Relaxed structures: HfNbV2O8

Biaxial strain was applied to HfNbV2O8 in the (100) plane. Positive strain is tensile. Indices refer to the conventional cell of the ordered crystal (C2/m). The atoms and the rest of the lattice relaxed, so that the only stress is the imposed one.

HfNbV2O8 (C2/m), -1.2% biaxial strain in the (100) plane, spin-polarized, relaxed in PBE (VASP):
{"group": "C2/m", "cell": {"a": 9.542, "b": 6.079, "c": 4.638, "beta": 90.32}, "sites": [["Hf", "2b", 0, 0.5, 0], ["Nb", "2a", 0, 0, 0], ["O", "4i", 0.1571, 0.5, 0.3135], ["O", "4i", 0.1572, 0, 0.2964], ["O", "8j", 0.0974, 0.2402, 0.7942], ["V", "4f", 0.25, 0.25, 0.5]]}

HfNbV2O8 (C2/m), +1.2% biaxial strain in the (100) plane, spin-polarized, relaxed in PBE (VASP):
{"group": "C2/m", "cell": {"a": 9.237, "b": 6.227, "c": 4.751, "beta": 90.29}, "sites": [["Hf", "2b", 0, 0.5, 0], ["Nb", "2a", 0, 0, 0], ["O", "4i", 0.1533, 0.5, 0.3245], ["O", "4i", 0.1541, 0, 0.3052], ["O", "8j", 0.1012, 0.24, 0.8044], ["V", "4f", 0.25, 0.25, 0.5]]}

HfNbV2O8 (C2/m), +2.4% biaxial strain in the (100) plane, spin-polarized, relaxed in PBE (VASP):
{"group": "C2/m", "cell": {"a": 9.099, "b": 6.3, "c": 4.807, "beta": 90.23}, "sites": [["Hf", "2b", 0, 0.5, 0], ["Nb", "2a", 0, 0, 0], ["O", "4i", 0.1521, 0.5, 0.3274], ["O", "4i", 0.1531, 0, 0.3072], ["O", "8j", 0.1023, 0.2399, 0.8074], ["V", "4f", 0.25, 0.25, 0.5]]}

HfNbV2O8 (C2/m), +2.4% biaxial strain in the (100) plane, other dimensions held, spin-polarized, relaxed in PBE (VASP):
{"group": "C2/m", "cell": {"a": 9.385, "b": 6.3, "c": 4.807, "beta": 90.33}, "sites": [["Hf", "2b", 0, 0.5, 0], ["Nb", "2a", 0, 0, 0], ["O", "4i", 0.1546, 0.5, 0.3235], ["O", "4i", 0.1546, 0, 0.3043], ["O", "8j", 0.0994, 0.2397, 0.8053], ["V", "4f", 0.25, 0.25, 0.5]]}
